Computed properties of TiSnSi2O8 (Pm)

TiSnSi2O8 was derived from SnSiO4 (Pmn21; itself made from SiO2 by substitution) by replacing 50% of the Sn by Ti in an ordered pattern.

How was it computed?
Structure relaxed by PBE in the program GPAW. Also run on that structure: G0W0@PBE (VASP). Relaxed separately: PBE+U (VASP; U = 4.2 eV on Ti d).

Computing times, on virtual CPUs of a shared server
Method | k-points | One run
PBE (GPAW) | 8×3×5 | 3.6 min on 2 CPUs
PBE+U (VASP) | 8×3×5 | not given
r2SCAN (VASP) | 8×3×5 | not given
HSE06 (VASP) | 5×2×3 | not given
G0W0@PBE (VASP) | 4×1×3 | not given
One run is the wall time to compute the 12-atom cell from scratch, at fixed geometry with those k-points, plus any analysis of its bands, orbitals and charges, which differs between methods.

The G0W0@PBE gap is rough, as its k-mesh is coarse.

Where are the atoms?
The crystal is monoclinic (Pm). Its primitive cell in extended XYZ format, in Å:
12
Lattice="2.9068 0 0 0 9.0903 -0.0054 0 -0.0026 4.4537" pbc="T T T"
O 0 2.207 1.253
O 1.453 8.838 0.935
O 0 0.396 3.088
O 1.453 2.697 3.646
O 0 6.326 1.441
O 1.453 4.32 0.872
O 0 4.718 3.108
O 1.453 6.863 3.438
Si 1.453 5.522 2.223
Si 0 3.502 0.006
Ti 1.453 1.303 2.234
Sn 0 7.834 4.446

What is known of its stability?
At 0 K, the machine-learned potential SevenNet-0 finds no imaginary vibration in a supercell of 48 atoms. Its PBE energy of mixing from SnSiO4 and TiSiO4 in the Pmn21 structure is +7 meV/atom.

What does the calculation predict?
Property | Method and value
Band gap (eV) | PBE gives 1.59, G0W0@PBE gives 3.53, PBE+U gives 1.84
Formation energy (eV/atom) | PBE gives −2.329
Volume per atom (Å³) | PBE gives 9.81, PBE+U gives 9.87
Harmonic-mean electron mass (m_e) | PBE gives 1.019, PBE+U gives 0.878
Harmonic-mean hole mass (m_e) | PBE gives 1.62, PBE+U gives 1.61

In PBE the gap is direct; the valence edge is mainly O p; the conduction edge is mainly Ti d.